Relaxed structures: InGaAlP3

In InGaAlP3, every P atom was replaced by As or Sb. Each began in the structure of InGaAlP3, and the atoms and the lattice relaxed within its symmetry.

InGaAlP3 (Cc), relaxed in LDA (CP2K):
{"group": "Cc", "cell": {"a": 6.797, "b": 11.784, "c": 6.796, "beta": 109.49}, "sites": [["Al", "4a", 0.2499, 0.0834, 0.5], ["Ga", "4a", 0.2497, 0.2461, 0], ["In", "4a", 0.2505, 0.4142, 0.5007], ["P", "4a", 0.1136, 0.4067, 0.1104], ["P", "4a", 0.1178, 0.2399, 0.6312], ["P", "4a", 0.1436, 0.0817, 0.1328]]}

InGaAlAs3 (Cc), relaxed in LDA (CP2K):
{"group": "Cc", "cell": {"a": 7.052, "b": 12.226, "c": 7.052, "beta": 109.47}, "sites": [["Al", "4a", 0.2502, 0.4167, 0.0001], ["As", "4a", 0.3573, 0.4184, 0.3673], ["As", "4a", 0.3817, 0.2596, 0.8692], ["As", "4a", 0.3861, 0.0927, 0.389], ["Ga", "4a", 0.2503, 0.2538, 0.4999], ["In", "4a", 0.2494, 0.0857, 0.9996]]}

InGaAlSb3 (Cc), relaxed in LDA (CP2K):
{"group": "Cc", "cell": {"a": 7.593, "b": 13.161, "c": 7.594, "beta": 109.46}, "sites": [["Al", "4a", 0.2503, 0.4165, 0.0001], ["Ga", "4a", 0.2501, 0.2533, 0.5001], ["In", "4a", 0.2496, 0.0853, 0.9996], ["Sb", "4a", 0.3605, 0.4175, 0.3692], ["Sb", "4a", 0.3811, 0.2577, 0.8694], ["Sb", "4a", 0.3834, 0.0917, 0.3867]]}

InGaAlAs3 (Cc), held on the lattice of InGaAlP3, relaxed in r2SCAN (our DFT code):
{"group": "Cc", "cell": {"a": 6.864, "b": 11.904, "c": 6.861, "beta": 109.44}, "sites": [["Al", "4a", 0.2496, 0.0833, 0.4997], ["As", "4a", 0.1138, 0.4063, 0.1106], ["As", "4a", 0.1171, 0.2397, 0.6306], ["As", "4a", 0.1438, 0.0813, 0.133], ["Ga", "4a", 0.2496, 0.2456, 0.9991], ["In", "4a", 0.251, 0.4144, 0.5019]]}

InGaAlAs3 (Cc), held on the lattice of InGaAlP3, relaxed in PBEsol (our DFT code):
{"group": "Cc", "cell": {"a": 6.844, "b": 11.865, "c": 6.844, "beta": 109.5}, "sites": [["Al", "4a", 0.2493, 0.0834, 0.4996], ["As", "4a", 0.1142, 0.4063, 0.1107], ["As", "4a", 0.1173, 0.2401, 0.6309], ["As", "4a", 0.1434, 0.0815, 0.1328], ["Ga", "4a", 0.2499, 0.2455, 0.9991], ["In", "4a", 0.2509, 0.4144, 0.5018]]}

InGaAlAs3 (Cc), held on the lattice of InGaAlP3, relaxed in LDA (CP2K):
{"group": "Cc", "cell": {"a": 6.797, "b": 11.785, "c": 6.796, "beta": 109.49}, "sites": [["Al", "4a", 0.2491, 0.0836, 0.4996], ["As", "4a", 0.1133, 0.406, 0.1105], ["As", "4a", 0.1175, 0.2399, 0.6305], ["As", "4a", 0.1442, 0.0809, 0.1334], ["Ga", "4a", 0.2498, 0.2452, 0.9991], ["In", "4a", 0.2511, 0.4147, 0.5019]]}
